Relaxed structures: TiNi2Ga

In TiNi2Ga, every Ti atom was replaced by Zr or Hf. Each began in the structure of TiNi2Ga, and the atoms and the lattice relaxed within its symmetry.

ZrNi2Ga (Fm-3m), held on the lattice of TiNi2Ga, spin-polarized, relaxed in PBEsol (VASP):
{"group": "Fm-3m", "cell": {"a": 5.809}, "sites": [["Ga", "4a", 0, 0, 0], ["Ni", "8c", 0.25, 0.25, 0.25], ["Zr", "4b", 0, 0, 0.5]]}

ZrNi2Ga (Fm-3m), held on the lattice of TiNi2Ga, spin-polarized, relaxed in LDA (GPAW):
{"group": "Fm-3m", "cell": {"a": 5.756}, "sites": [["Ga", "4a", 0, 0, 0], ["Ni", "8c", 0.25, 0.25, 0.25], ["Zr", "4b", 0, 0, 0.5]]}

ZrNi2Ga (Fm-3m), held on the lattice of TiNi2Ga, spin-polarized, relaxed in r2SCAN (VASP):
{"group": "Fm-3m", "cell": {"a": 5.834}, "sites": [["Ga", "4a", 0, 0, 0], ["Ni", "8c", 0.25, 0.25, 0.25], ["Zr", "4b", 0, 0, 0.5]]}
